Relaxed structures: Pt2GeSi

Biaxial strain was applied to Pt2GeSi in the (001) plane. Positive strain is tensile. Indices refer to the conventional cell of the ordered crystal (Pmc21). The atoms and the rest of the lattice relaxed, so that the only stress is the imposed one.

Pt2GeSi (Pmc21), -0.75% biaxial strain in the (001) plane, relaxed in PBE (GPAW):
{"group": "Pmc2_1", "cell": {"a": 3.659, "b": 6.068, "c": 5.785}, "sites": [["Ge", "2a", 0, 0.3379, 0.1831], ["Pt", "2a", 0, 0.0475, 0.4944], ["Pt", "2b", 0.5, 0.4325, 0.5061], ["Si", "2b", 0.5, 0.1659, 0.8164]]}

Pt2GeSi (Pmc21), +0.75% biaxial strain in the (001) plane, relaxed in PBE (GPAW):
{"group": "Pmc2_1", "cell": {"a": 3.715, "b": 6.16, "c": 5.696}, "sites": [["Ge", "2a", 0, 0.339, 0.1829], ["Pt", "2a", 0, 0.0475, 0.4938], ["Pt", "2b", 0.5, 0.4326, 0.5087], ["Si", "2b", 0.5, 0.1626, 0.8145]]}

Pt2GeSi (Pmc21), +1.5% biaxial strain in the (001) plane, relaxed in PBE (GPAW):
{"group": "Pmc2_1", "cell": {"a": 3.742, "b": 6.206, "c": 5.657}, "sites": [["Ge", "2a", 0, 0.3396, 0.1831], ["Pt", "2a", 0, 0.0474, 0.4935], ["Pt", "2b", 0.5, 0.4326, 0.5102], ["Si", "2b", 0.5, 0.1608, 0.8133]]}

Pt2GeSi (Pmc21), +1.5% biaxial strain in the (001) plane, other dimensions held, relaxed in PBE (GPAW):
{"group": "Pmc2_1", "cell": {"a": 3.742, "b": 6.206, "c": 5.738}, "sites": [["Ge", "2a", 0, 0.3396, 0.1847], ["Pt", "2a", 0, 0.0454, 0.4906], ["Pt", "2b", 0.5, 0.4322, 0.5118], ["Si", "2b", 0.5, 0.1617, 0.813]]}
